Computed properties of TaMoIr10 (C2/m)

TaMoIr10 was derived from MoIr5 (Cmmm) by replacing 50% of the Mo by Ta in an ordered pattern.

We optimised the atoms and lattice with plane-wave r2SCAN in our DFT code, keeping the symmetry. For comparison we relaxed it with the hybrid HSE06 (our DFT code), PBEsol (our DFT code) and the machine-learned potential PET-OMat-S.

Computing times, on virtual CPUs of a shared AMD EPYC server
Method | k-points | One run
r2SCAN (our DFT code) | 6×6×5 | 2.1 min on 1 CPU
PBEsol (our DFT code) | 6×6×5 | 1.7 min on 1 CPU
OFR2 (VASP) | 6×6×5 | not given
r2SCAN+rVV10 (VASP) | 6×6×5 | not given
HSE06 (our DFT code) | 6×6×5 | 2.7 min on 8 CPUs
PET-OMat-S | n/a | under 1 s on 1 CPU
One run is the wall time to compute the 12-atom cell from scratch, at fixed geometry with those k-points, plus any analysis of its bands, orbitals and charges, which differs between methods.

HSE06 tends to make a metal's bands too wide and its moments too large, so a GGA is often nearer to measurement. The density of states is a broadened average over interpolated bands, and can be 20% or more from the value at the Fermi level itself. The k-mesh alone can make changes of about 3% in the density of states, so its trend here is hardly resolved.

Formation energy (eV/atom): r2SCAN gives −0.337, HSE06 gives −0.393, PBEsol gives −0.313, PET-OMat-S gives −0.316
Volume per atom (Å³): r2SCAN gives 14.51, HSE06 gives 14.32, PBEsol gives 14.34, PET-OMat-S gives 14.81
Bulk modulus (GPa): PBEsol gives 365, PET-OMat-S gives 325
Density of states within 0.4 eV of E_F (states/eV per atom): r2SCAN gives 0.63, HSE06 gives 0.46, PBEsol gives 0.67
Shear modulus (GPa): PBEsol gives 225, PET-OMat-S gives 194
Debye temperature from elasticity (K): PBEsol gives 443, PET-OMat-S gives 414

It has no band gap in r2SCAN, and the states at the Fermi level are mainly Ir d. It has none in HSE06 either.

At 0 K, r2SCAN finds no imaginary vibration at the zone centre.

data_TaMoIr10
_symmetry_space_group_name_H-M 'C2/m'
_symmetry_Int_Tables_number 12
_cell_length_a 7.747
_cell_length_b 7.767
_cell_length_c 6.105
_cell_angle_alpha 90
_cell_angle_beta 108.51
_cell_angle_gamma 90
loop_
_atom_site_label
_atom_site_fract_x
_atom_site_fract_y
_atom_site_fract_z
Ta1 0 0 0
Mo1 0 0.5 0
Ir1 0.25 0.25 0
Ir2 0.1703 0 0.6753
Ir3 0.3318 0 0.3208
Ir4 0.0836 0.2514 0.3341